LuRuZn2 (I4/mmm)

This crystal was derived from YRuZn2 (I4/mmm) by replacing Y by Lu.

Method
Our DFT code relaxed the cell in r2SCAN, with our DFT code's soft PAW datasets, plane waves to 500 eV, Gaussian smearing of 0.1 eV. A copy was also relaxed with PBEsol (our DFT code).

Computing times, on virtual CPUs of a shared AMD EPYC server
Method | k-points | One run
r2SCAN (our DFT code) | 12×12×12 | 52 s on 1 CPU
PBEsol (our DFT code) | 12×12×12 | 46 s on 1 CPU
OFR2 (VASP) | 12×12×12 | not given
revTPSS (VASP) | 12×12×12 | not given
HSE06 (our DFT code) | 10×10×10 | 39 s on 8 CPUs
HSEsol (our DFT code) | 10×10×10 | 62 s on 8 CPUs
PBEsol+DMFT (w2dynamics) | 14×14×14 | not given
One run is the wall time to compute the 4-atom cell from scratch, at fixed geometry with those k-points, plus any analysis of its bands, orbitals and charges, which differs between methods. DMFT's k-points and times are for primitive cells, which can have fewer atoms, and one run covers its bands and all the iterations of its loop.

The plasma energy is the unscreened one, from the bands' slopes on the Fermi surface, which was sampled on a fine grid of its own, and not on the k-mesh. It is not the plasmon's energy, which is shifted by transitions between bands. Among metals that have been measured, Drude fits to optical data mostly come within 10% of such values for simple and noble metals. They are up to about 40% lower for transition metals and their compounds, and lower still for strongly correlated ones. The mean over directions is a root mean square. The resistivity is only the part that phonons cause in a perfect, ordered crystal, by the Boltzmann equation with harmonic phonons and no thermal expansion. In tests, half of 74 compounds measured 1.1 to 2 times r2SCAN's value, or 1.2 to 2.1 times PBEsol's, in part from their defects. A quarter measured more, carbides often several times as much, and a few about a third less than was computed. The mean over directions is the inverse of the mean conductivity, and is near a polycrystal's value. A review of the runs doubts the formation energy from revTPSS (VASP), as the result may have an error that comes from the set-up or the analysis.

Structure
The crystal is tetragonal (I4/mmm). Its primitive cell in POSCAR format:
LuRuZn2
1.0
-1.9708 1.9708 4.1201
1.9708 -1.9708 4.1201
1.9708 1.9708 -4.1201
Zn Lu Ru
2 1 1
Direct
0.75 0.25 0.5
0.25 0.75 0.5
0 0 0
0.5 0.5 0

Properties
Formation energy (eV/atom): r2SCAN gives −0.361, PBEsol gives −0.310
Volume per atom (Å³): r2SCAN gives 16.00, PBEsol gives 15.69
Resistivity from phonons at 300 K (mean over directions), in μΩ cm: r2SCAN gives 15.8, PBEsol gives 14.0
Drude plasma energy (mean over directions), in eV: r2SCAN gives 5.07, PBEsol gives 5.00

It has no band gap in r2SCAN. It has none in HSE06 or HSEsol either. Dynamical mean-field theory (PBEsol+DMFT in w2dynamics; U = 4.7 eV and J = 0.62 eV on Ru d; no 4f states) describes the paramagnet at 600 K. Such results depend on U and J. The paramagnet is a Fermi liquid. It has a mass enhancement of 1.1 and no large unscreened d moment.

Stability
At 0 K, r2SCAN finds no imaginary vibration in a supercell of 500 atoms.